Relaxed structures: Ge3Si3N8

A uniaxial stress strained Ge3Si3N8 along [100]. Positive strain is tensile. Indices refer to the conventional cell of the ordered crystal (Imm2). On the cubic axes of the simpler crystal in which Si and Ge aren't told apart, [100] is of the type <110>. The atoms and the rest of the lattice relaxed, so that the only stress is the imposed one.

Ge3Si3N8 (Imm2), -1.5% uniaxial strain along [100], relaxed in PBE (Quantum ESPRESSO):
{"group": "Imm2", "cell": {"a": 5.599, "b": 5.7, "c": 8.101}, "sites": [["Ge", "2a", 0, 0, 0.0014], ["Ge", "4d", 0, 0.2499, 0.6251], ["N", "4c", 0.237, 0.5, 0.6416], ["N", "4c", 0.2453, 0, 0.6133], ["N", "4d", 0, 0.2343, 0.3758], ["N", "4d", 0, 0.2751, 0.87], ["Si", "2b", 0, 0.5, 0.2475], ["Si", "4c", 0.2497, 0.5, 0.8747]]}

Ge3Si3N8 (Imm2), -3% uniaxial strain along [100], relaxed in PBE (Quantum ESPRESSO):
{"group": "Imm2", "cell": {"a": 5.514, "b": 5.696, "c": 8.151}, "sites": [["Ge", "2b", 0, 0.5, 0.0002], ["Ge", "4d", 0, 0.2501, 0.6253], ["N", "4c", 0.2382, 0, 0.642], ["N", "4c", 0.246, 0.5, 0.6131], ["N", "4d", 0, 0.2253, 0.8694], ["N", "4d", 0, 0.2651, 0.3765], ["Si", "2a", 0, 0, 0.2482], ["Si", "4c", 0.2499, 0.5, 0.3745]]}

Ge3Si3N8 (Imm2), -4.5% uniaxial strain along [100], relaxed in PBE (Quantum ESPRESSO):
{"group": "Imm2", "cell": {"a": 5.428, "b": 5.693, "c": 8.201}, "sites": [["Ge", "2a", 0, 0, 0.9989], ["Ge", "4d", 0, 0.2499, 0.6255], ["N", "4c", 0.2394, 0.5, 0.6425], ["N", "4c", 0.2467, 0, 0.6129], ["N", "4d", 0, 0.2356, 0.3772], ["N", "4d", 0, 0.2743, 0.8688], ["Si", "2b", 0, 0.5, 0.2489], ["Si", "4c", 0.2495, 0, 0.3743]]}

Ge3Si3N8 (Imm2), -4.5% uniaxial strain along [100], other dimensions held, relaxed in PBE (Quantum ESPRESSO):
{"group": "Imm2", "cell": {"a": 5.428, "b": 5.703, "c": 8.054}, "sites": [["Ge", "2a", 0, 0, 0.9986], ["Ge", "4d", 0, 0.2501, 0.6252], ["N", "4c", 0.2386, 0.5, 0.6417], ["N", "4c", 0.2458, 0, 0.6134], ["N", "4d", 0, 0.2353, 0.3764], ["N", "4d", 0, 0.2748, 0.8698], ["Si", "2b", 0, 0.5, 0.2491], ["Si", "4c", 0.2497, 0, 0.3747]]}
